Orthorhombic Hf11ZrFe2Ni2 from first principles

This crystal was derived from Hf6FeNi (I4/mmm) by replacing 8.33% of the Hf by Zr in an ordered pattern.

How was it computed?
The geometry is from PBEsol (VASP, 450 eV cutoff) under symmetry constraints. Values from the machine-learned potential PET-OMat-S follow a separate relaxation.

Computing times, on virtual CPUs of a shared Intel Xeon server
Method | k-points | One run
PBEsol (VASP) | 5×5×5 | not given
r2SCAN (GPAW) | 5×5×5 | 34 min on 8 CPUs
PET-OMat-S | n/a | under 1 s on 1 CPU
PBEsol+DMFT (w2dynamics) | 6×6×6 | not given
One run is the wall time to compute the 16-atom cell from scratch, at fixed geometry with those k-points, plus any analysis of its bands, orbitals and charges, which differs between methods. DMFT's k-points and times are for primitive cells, which can have fewer atoms, and one run covers its bands and all the iterations of its loop.

The properties listed below are for a state with no moment on Fe or Ni. The density of states is a broadened average over interpolated bands, and can be 20% or more from the value at the Fermi level itself. A review of the runs doubts the formation energy and density of states from r2SCAN (GPAW), as a missing or small moment may come from starting with too little spin, or none.

What does the calculation predict?
Method | Formation energy (eV/atom) | Volume per atom (Å³) | Bulk modulus (GPa) | Density of states within 0.4 eV of E_F (states/eV per atom)
PBEsol | −0.178 | 18.16 | n/a | 1.02
PET-OMat-S | −0.155 | 18.95 | 117 | n/a

It has no band gap in PBEsol. Dynamical mean-field theory (PBEsol+DMFT in w2dynamics; U = 6.6 eV and J = 0.82 eV on Fe d; U = 8.5 eV and J = 0.93 eV on Ni d) describes the paramagnet at 600 K. Such results depend on U and J. The paramagnet is a Fermi liquid. It has a mass enhancement of 1.2 and no large unscreened d moment.

What is known of its stability?
At 0 K, PET-OMat-S finds no imaginary vibration in a supercell of 64 atoms. Its PBEsol energy of mixing from Hf6FeNi and Zr6FeNi in the I4/mmm structure is −4 meV/atom.

Where are the atoms?
data_Hf11ZrFe2Ni2
_symmetry_space_group_name_H-M 'Amm2'
_symmetry_Int_Tables_number 38
_cell_length_a 6.305
_cell_length_b 6.306
_cell_length_c 14.613
_cell_angle_alpha 90
_cell_angle_beta 90
_cell_angle_gamma 90
loop_
_atom_site_label
_atom_site_fract_x
_atom_site_fract_y
_atom_site_fract_z
Fe1 0 0 0
Fe2 0.5 0 0.5003
Ni1 0 0 0.5022
Ni2 0.5 0 0.9978
Zr1 0 0 0.7503
Hf1 0.5 0 0.2507
Hf2 0.5 0 0.7499
Hf3 0 0 0.2491
Hf4 0.25 0.2491 0.3947
Hf5 0.2512 0.2491 0.1053